Computed properties of ZrMoSe2Te2 (P2/m)

This crystal was modelled from TiSnSe2Te2 (P2/m; itself made from ZrTiSe4 by substitution) by replacing Ti by Zr, then replacing Sn by Mo.

Our DFT code relaxed the cell in r2SCAN+rVV10, with our DFT code's soft PAW datasets, plane waves to 500 eV, Gaussian smearing of 0.1 eV. That geometry also served for the hybrid HSE06 (our DFT code). A copy was also relaxed with rVV10 (our DFT code).

Computing times, on virtual CPUs of a shared AMD EPYC server
Method | k-points | One run
r2SCAN+rVV10 (our DFT code) | 5×10×6 | 1.9 min on 2 CPUs
rVV10 (our DFT code) | 5×10×6 | 1.9 min on 1 CPU
v2-sregTM (VASP) | 5×10×6 | not given
HSE06 (our DFT code) | 5×10×6 | 94 s on 12 CPUs
One run is the wall time to compute the 6-atom cell from scratch, at fixed geometry with those k-points, plus any analysis of its bands, orbitals and charges, which differs between methods.

A machine-learned potential finds that this structure, once disturbed, distorts and gains at least 43 meV per atom. r2SCAN+rVV10 tends to overstate a metal's moments. HSE06 tends to make a metal's bands too wide and its moments too large, so a GGA is often nearer to measurement. Bulk ZrMoSe2Te2 was computed with parallel spins. At its relaxed geometry under rVV10, one antiparallel start ends within 15 meV per magnetic atom, so the true order is left open. That test may not hold for r2SCAN+rVV10, which finds much larger moments.

The crystal is monoclinic (P2/m). Its primitive cell in POSCAR format:
ZrMoSe2Te2
1.0
6.3932 0 0.2262
0 3.6755 0
0.1476 0 6.5771
Zr Se Mo Te
1 2 1 2
Direct
0 0 0
0.1872 0.5 0.7591
0.8128 0.5 0.2409
0.5 0.5 0
0.3293 0 0.2791
0.6707 0 0.7209

Method | Formation energy (eV/atom) | Spin moment per atom (μB) | Volume per atom (Å³) | Bulk modulus (GPa)
r2SCAN+rVV10 | −0.769 | 0.25 | 25.74 | 11
HSE06 | n/a | 0.30 | n/a | n/a
rVV10 | −0.596 | 0.06 | 25.84 | 36

It has no band gap in r2SCAN+rVV10, and the states at the Fermi level are mainly Mo d and Te p. It has none in HSE06 either.

At 0 K, rVV10 finds no imaginary vibration at the zone centre.